Relaxed structures: NaCuBrI

Superlattices of NaCuBrI and NaCuClI were built with (0001) interfaces. Each has n planes of Br and then n of Cl, and n was varied. Indices refer to the conventional cell of the ordered crystal (P3m1). Each stands free: its atoms and lattice relaxed, so the two kinds of layer share one in-plane lattice. The two pure crystals are given unstrained, in the same structure.

Na2Cu2BrClI2 (P3m1), 1 + 1 superlattice, relaxed in PBEsol:
{"group": "P3m1", "cell": {"a": 4.316, "c": 14.418}, "sites": [["Br", "1a", 0, 0, 0.5185], ["Cl", "1a", 0, 0, 0.0115], ["Cu", "1a", 0, 0, 0.1721], ["Cu", "1a", 0, 0, 0.6895], ["I", "1b", "1/3", "2/3", 0.2247], ["I", "1b", "1/3", "2/3", 0.7398], ["Na", "1b", "1/3", "2/3", 0.4394], ["Na", "1b", "1/3", "2/3", 0.9546]]}

Na2Cu2BrClI2 (P3m1), 1 + 1 superlattice, relaxed in r2SCAN:
{"group": "P3m1", "cell": {"a": 4.374, "c": 14.407}, "sites": [["Br", "1a", 0, 0, 0.5156], ["Cl", "1a", 0, 0, 0.0088], ["Cu", "1a", 0, 0, 0.1716], ["Cu", "1a", 0, 0, 0.6897], ["I", "1b", "1/3", "2/3", 0.2254], ["I", "1b", "1/3", "2/3", 0.741], ["Na", "1b", "1/3", "2/3", 0.4411], ["Na", "1b", "1/3", "2/3", 0.9568]]}

Na2Cu2BrClI2 (P3m1), 2 + 2 superlattice, relaxed in HSE06:
{"group": "P3m1", "cell": {"a": 4.426, "c": 28.986}, "sites": [["Br", "1a", 0, 0, 0.5033], ["Br", "1a", 0, 0, 0.7606], ["Cl", "1a", 0, 0, 0.0077], ["Cl", "1a", 0, 0, 0.2504], ["Cu", "1a", 0, 0, 0.0895], ["Cu", "1a", 0, 0, 0.3322], ["Cu", "1a", 0, 0, 0.5906], ["Cu", "1a", 0, 0, 0.8479], ["I", "1b", "1/3", "2/3", 0.1168], ["I", "1b", "1/3", "2/3", 0.3595], ["I", "1b", "1/3", "2/3", 0.6168], ["I", "1b", "1/3", "2/3", 0.8742], ["Na", "1b", "1/3", "2/3", 0.2252], ["Na", "1b", "1/3", "2/3", 0.4677], ["Na", "1b", "1/3", "2/3", 0.725], ["Na", "1b", "1/3", "2/3", 0.9825]]}

Na2Cu2BrClI2 (P3m1), 2 + 2 superlattice, relaxed in PBEsol:
{"group": "P3m1", "cell": {"a": 4.316, "c": 28.838}, "sites": [["Br", "1a", 0, 0, 0.5055], ["Br", "1a", 0, 0, 0.763], ["Cl", "1a", 0, 0, 0.0095], ["Cl", "1a", 0, 0, 0.252], ["Cu", "1a", 0, 0, 0.0898], ["Cu", "1a", 0, 0, 0.3322], ["Cu", "1a", 0, 0, 0.591], ["Cu", "1a", 0, 0, 0.8486], ["I", "1b", "1/3", "2/3", 0.1161], ["I", "1b", "1/3", "2/3", 0.3585], ["I", "1b", "1/3", "2/3", 0.6161], ["I", "1b", "1/3", "2/3", 0.8737], ["Na", "1b", "1/3", "2/3", 0.2235], ["Na", "1b", "1/3", "2/3", 0.4659], ["Na", "1b", "1/3", "2/3", 0.7235], ["Na", "1b", "1/3", "2/3", 0.9811]]}

Na2Cu2BrClI2 (P3m1), 2 + 2 superlattice, relaxed in r2SCAN:
{"group": "P3m1", "cell": {"a": 4.374, "c": 28.815}, "sites": [["Br", "1a", 0, 0, 0.5039], ["Br", "1a", 0, 0, 0.7617], ["Cl", "1a", 0, 0, 0.0083], ["Cl", "1a", 0, 0, 0.2505], ["Cu", "1a", 0, 0, 0.0897], ["Cu", "1a", 0, 0, 0.3319], ["Cu", "1a", 0, 0, 0.5909], ["Cu", "1a", 0, 0, 0.8487], ["I", "1b", "1/3", "2/3", 0.1166], ["I", "1b", "1/3", "2/3", 0.3588], ["I", "1b", "1/3", "2/3", 0.6166], ["I", "1b", "1/3", "2/3", 0.8744], ["Na", "1b", "1/3", "2/3", 0.2245], ["Na", "1b", "1/3", "2/3", 0.4666], ["Na", "1b", "1/3", "2/3", 0.7244], ["Na", "1b", "1/3", "2/3", 0.9823]]}
